Relaxed structures: ZrTiTe4

In ZrTiTe4, one Ti atom in 4 was replaced by Na, Cu or Sn. All runs used one cell of 24 atoms, in which the atoms and the lattice relaxed.

ZrTiTe4 (P2/m), relaxed in HSE06+D3(BJ):
{"group": "P2/m", "cell": {"a": 6.327, "b": 3.779, "c": 6.553, "beta": 90.04}, "sites": [["Te", "2m", 0.2699, 0, 0.6559], ["Te", "2n", 0.2809, 0.5, 0.1775], ["Ti", "1f", 0, 0.5, 0.5], ["Zr", "1a", 0, 0, 0]]}

Na substituting for Ti in ZrTiTe4 (P2/m), 1 in 4, relaxed in r2SCAN+D3(BJ):
{"group": "C2/m", "cell": {"a": 13.113, "b": 15.788, "c": 9.444, "beta": 133.83}, "sites": [["Na", "2d", 0, 0.5, 0.5], ["Te", "4i", 0.0291, 0, 0.8239], ["Te", "4i", 0.038, 0.5, 0.8567], ["Te", "8j", 0.0289, 0.25, 0.8217], ["Te", "8j", 0.2036, 0.1234, 0.6524], ["Te", "8j", 0.2183, 0.3617, 0.6704], ["Ti", "2c", 0, 0, 0.5], ["Ti", "4h", 0, 0.2493, 0.5], ["Zr", "8j", 0.2472, 0.3758, 0.994]]}

Na substituting for Ti in ZrTiTe4 (P2/m), 1 in 4, relaxed in rVV10:
{"group": "C2/m", "cell": {"a": 13.219, "b": 15.983, "c": 9.548, "beta": 133.77}, "sites": [["Na", "2c", 0, 0, 0.5], ["Te", "4i", 0.0281, 0.5, 0.8241], ["Te", "4i", 0.0364, 0, 0.8546], ["Te", "8j", 0.0279, 0.2498, 0.8216], ["Te", "8j", 0.2048, 0.3766, 0.6531], ["Te", "8j", 0.2198, 0.1381, 0.6708], ["Ti", "2d", 0, 0.5, 0.5], ["Ti", "4h", 0, 0.2507, 0.5], ["Zr", "8j", 0.2472, 0.1241, 0.9937]]}

Na substituting for Ti in ZrTiTe4 (P2/m), 1 in 4, relaxed in HSE06+D3(BJ):
{"group": "C2/m", "cell": {"a": 12.566, "b": 15.365, "c": 9.078, "beta": 133.08}, "sites": [["Na", "2d", 0, 0.5, 0.5], ["Te", "4i", 0.0234, 0, 0.826], ["Te", "4i", 0.0293, 0.5, 0.8611], ["Te", "8j", 0.0221, 0.2506, 0.823], ["Te", "8j", 0.2077, 0.1244, 0.6486], ["Te", "8j", 0.2222, 0.3654, 0.6676], ["Ti", "2c", 0, 0, 0.5], ["Ti", "4h", 0, 0.2499, 0.5], ["Zr", "8j", 0.2487, 0.3746, 0.9958]]}

Cu substituting for Ti in ZrTiTe4 (P2/m), 1 in 4, relaxed in r2SCAN+D3(BJ):
{"group": "C2/m", "cell": {"a": 13.059, "b": 15.566, "c": 9.393, "beta": 133.9}, "sites": [["Cu", "2c", 0, 0, 0.5], ["Te", "4i", 0.1833, 0.5, 0.1543], ["Te", "4i", 0.2057, 0, 0.1745], ["Te", "8j", 0.0446, 0.1222, 0.3471], ["Te", "8j", 0.0555, 0.3751, 0.3489], ["Te", "8j", 0.2031, 0.2473, 0.1767], ["Ti", "2d", 0, 0.5, 0.5], ["Ti", "4h", 0, 0.2521, 0.5], ["Zr", "8j", 0.2453, 0.3753, 0.0002]]}

Cu substituting for Ti in ZrTiTe4 (P2/m), 1 in 4, relaxed in rVV10:
{"group": "C2/m", "cell": {"a": 13.14, "b": 15.775, "c": 9.49, "beta": 133.78}, "sites": [["Cu", "2c", 0, 0, 0.5], ["Te", "4i", 0.185, 0.5, 0.1563], ["Te", "4i", 0.2037, 0, 0.1741], ["Te", "8j", 0.0463, 0.124, 0.3453], ["Te", "8j", 0.0561, 0.3753, 0.3483], ["Te", "8j", 0.2016, 0.248, 0.1763], ["Ti", "2d", 0, 0.5, 0.5], ["Ti", "4h", 0, 0.2527, 0.5], ["Zr", "8j", 0.2468, 0.375, 0.0006]]}

Cu substituting for Ti in ZrTiTe4 (P2/m), 1 in 4, relaxed in HSE06+D3(BJ):
{"group": "C2/m", "cell": {"a": 12.505, "b": 15.219, "c": 9.024, "beta": 133.47}, "sites": [["Cu", "2d", 0, 0.5, 0.5], ["Te", "4i", 0.0199, 0.5, 0.842], ["Te", "4i", 0.0246, 0, 0.8283], ["Te", "8j", 0.0195, 0.2488, 0.8234], ["Te", "8j", 0.2105, 0.3744, 0.6548], ["Te", "8j", 0.2108, 0.1248, 0.6513], ["Ti", "2c", 0, 0, 0.5], ["Ti", "4h", 0, 0.2483, 0.5], ["Zr", "8j", 0.2454, 0.3748, 0.9932]]}

Sn substituting for Ti in ZrTiTe4 (P2/m), 1 in 4, relaxed in r2SCAN+D3(BJ):
{"group": "C2/m", "cell": {"a": 13.243, "b": 15.785, "c": 9.507, "beta": 133.96}, "sites": [["Sn", "2d", 0, 0.5, 0.5], ["Te", "4i", 0.189, 0, 0.1505], ["Te", "4i", 0.2073, 0.5, 0.1771], ["Te", "8j", 0.044, 0.3647, 0.3312], ["Te", "8j", 0.0524, 0.1231, 0.3473], ["Te", "8j", 0.2082, 0.2495, 0.1795], ["Ti", "2c", 0, 0, 0.5], ["Ti", "4h", 0, 0.2442, 0.5], ["Zr", "8j", 0.2471, 0.1259, 0.9954]]}

Sn substituting for Ti in ZrTiTe4 (P2/m), 1 in 4, relaxed in rVV10:
{"group": "C2/m", "cell": {"a": 13.207, "b": 16.061, "c": 9.567, "beta": 133.39}, "sites": [["Sn", "2c", 0, 0, 0.5], ["Te", "4i", 0.1832, 0.5, 0.1435], ["Te", "4i", 0.2051, 0, 0.1778], ["Te", "8j", 0.0445, 0.1383, 0.3257], ["Te", "8j", 0.0541, 0.3772, 0.3483], ["Te", "8j", 0.2071, 0.2514, 0.1802], ["Ti", "2d", 0, 0.5, 0.5], ["Ti", "4h", 0, 0.2551, 0.5], ["Zr", "8j", 0.248, 0.3744, 0.9961]]}

Sn substituting for Ti in ZrTiTe4 (P2/m), 1 in 4, relaxed in HSE06+D3(BJ):
{"group": "C2/m", "cell": {"a": 12.65, "b": 15.404, "c": 9.177, "beta": 133.36}, "sites": [["Sn", "2c", 0, 0, 0.5], ["Te", "4i", 0.1824, 0.5, 0.1514], ["Te", "4i", 0.1994, 0, 0.177], ["Te", "8j", 0.0507, 0.1354, 0.3315], ["Te", "8j", 0.0591, 0.377, 0.3479], ["Te", "8j", 0.2014, 0.2513, 0.1802], ["Ti", "2d", 0, 0.5, 0.5], ["Ti", "4h", 0, 0.256, 0.5], ["Zr", "8j", 0.247, 0.3739, 0.9944]]}
